Computed properties of Cd2Zn2S3Te (Pmmm)

Cd2Zn2S3Te was modelled from Pb2Sn2S3Te (Pmmm; itself made from PbSnSeTe by substitution) by replacing Pb by Cd, then replacing Sn by Zn.

VASP relaxed the cell in r2SCAN, with PBE PAW potentials (S, Zn, Cd, Te), a 500 eV cutoff, Gaussian smearing of 0.1 eV. A copy was also relaxed with PBEsol (VASP) and the machine-learned potential SevenNet-l3i5.

Computing times, on virtual CPUs of a shared AMD EPYC server
Method | k-points | One run
r2SCAN (VASP) | 9×6×4 | not given
r2SCAN (GPAW) | 9×6×4 | 4.3 min on 8 CPUs
PBEsol (VASP) | 9×6×4 | not given
LAK (VASP) | 9×6×4 | not given
SevenNet-l3i5 | n/a | under 1 s on 1 CPU
One run is the wall time to compute the 8-atom cell from scratch, at fixed geometry with those k-points, plus any analysis of its bands, orbitals and charges, which differs between methods.

A machine-learned potential finds that this structure, once disturbed, distorts and gains at least 289 meV per atom. The formation energy's elemental references include the S8 molecule. The density of states is a broadened average over interpolated bands, and can be 20% or more from the value at the Fermi level itself.

Formation energy (eV/atom): r2SCAN gives −0.472, PBEsol gives −0.344, SevenNet-l3i5 gives −0.347
Volume per atom (Å³): r2SCAN gives 20.59, PBEsol gives 19.96, SevenNet-l3i5 gives 21.10
Density of states at E_F (states/eV per atom): r2SCAN gives 0.12, PBEsol gives 0.17

It has no band gap in r2SCAN, and the states at the Fermi level are mainly Te p and S p.

At 0 K, SevenNet-l3i5 finds it unstable, with imaginary vibration at the zone centre (down to 137i cm⁻¹).

{"space_group": "Pmmm (No. 47)", "abc_angstrom": [3.863, 5.392, 7.907], "angles": [90, 90, 90], "sites": [["S", "2r", 0, 0.5, 0.2318], ["S", "1b", 0.5, 0, 0], ["Zn", "1f", 0.5, 0.5, 0], ["Zn", "1h", 0.5, 0.5, 0.5], ["Te", "1d", 0.5, 0, 0.5], ["Cd", "2q", 0, 0, 0.2233]]}